Relaxed structures: ScNiAl2

In ScNiAl2, every Sc atom was replaced by Mg or Ti. Each began in the structure of ScNiAl2, and the atoms and the lattice relaxed within its symmetry.

ScNiAl2 (Cmcm), relaxed in N12 (VASP):
{"group": "Cmcm", "cell": {"a": 3.968, "b": 9.487, "c": 6.612}, "sites": [["Al", "8f", 0, 0.3539, 0.5511], ["Ni", "4c", 0, 0.2112, 0.25], ["Sc", "4c", 0, 0.0657, 0.75]]}

MgNiAl2 (Cmcm), relaxed in PBEsol (VASP):
{"group": "Cmcm", "cell": {"a": 3.856, "b": 9.067, "c": 7.09}, "sites": [["Al", "8f", 0, 0.3497, 0.5564], ["Mg", "4c", 0, 0.0607, 0.75], ["Ni", "4c", 0, 0.2239, 0.25]]}

MgNiAl2 (Cmcm), relaxed in N12 (VASP):
{"group": "Cmcm", "cell": {"a": 3.838, "b": 9.061, "c": 7.015}, "sites": [["Al", "8f", 0, 0.3512, 0.5566], ["Mg", "4c", 0, 0.0596, 0.75], ["Ni", "4c", 0, 0.2244, 0.25]]}

MgNiAl2 (Cmcm), relaxed in LDA (Quantum ESPRESSO):
{"group": "Cmcm", "cell": {"a": 3.816, "b": 8.956, "c": 7.021}, "sites": [["Al", "8f", 0, 0.3497, 0.5563], ["Mg", "4c", 0, 0.0607, 0.75], ["Ni", "4c", 0, 0.2238, 0.25]]}

TiNiAl2 (Cmcm), relaxed in N12 (VASP):
{"group": "Cmcm", "cell": {"a": 3.925, "b": 9.243, "c": 6.31}, "sites": [["Al", "8f", 0, 0.3603, 0.5459], ["Ni", "4c", 0, 0.2049, 0.25], ["Ti", "4c", 0, 0.0649, 0.75]]}

TiNiAl2 (Cmcm), relaxed in LDA (Quantum ESPRESSO):
{"group": "Cmcm", "cell": {"a": 3.914, "b": 9.145, "c": 6.166}, "sites": [["Al", "8f", 0, 0.36, 0.5436], ["Ni", "4c", 0, 0.1996, 0.25], ["Ti", "4c", 0, 0.0667, 0.75]]}

TiNiAl2 (Cmcm), held on the lattice of ScNiAl2, relaxed in r2SCAN (VASP):
{"group": "Cmcm", "cell": {"a": 3.986, "b": 9.513, "c": 6.655}, "sites": [["Al", "8f", 0, 0.3577, 0.5481], ["Ni", "4c", 0, 0.2083, 0.25], ["Ti", "4c", 0, 0.0635, 0.75]]}

TiNiAl2 (Cmcm), held on the lattice of ScNiAl2, relaxed in PBEsol (VASP):
{"group": "Cmcm", "cell": {"a": 3.973, "b": 9.455, "c": 6.639}, "sites": [["Al", "8f", 0, 0.3585, 0.5477], ["Ni", "4c", 0, 0.2085, 0.25], ["Ti", "4c", 0, 0.0631, 0.75]]}

TiNiAl2 (Cmcm), held on the lattice of ScNiAl2, relaxed in N12 (VASP):
{"group": "Cmcm", "cell": {"a": 3.968, "b": 9.488, "c": 6.612}, "sites": [["Al", "8f", 0, 0.3594, 0.5481], ["Ni", "4c", 0, 0.2096, 0.25], ["Ti", "4c", 0, 0.062, 0.75]]}

TiNiAl2 (Cmcm), held on the lattice of ScNiAl2, relaxed in LDA (Quantum ESPRESSO):
{"group": "Cmcm", "cell": {"a": 3.934, "b": 9.348, "c": 6.559}, "sites": [["Al", "8f", 0, 0.3586, 0.5473], ["Ni", "4c", 0, 0.208, 0.25], ["Ti", "4c", 0, 0.063, 0.75]]}
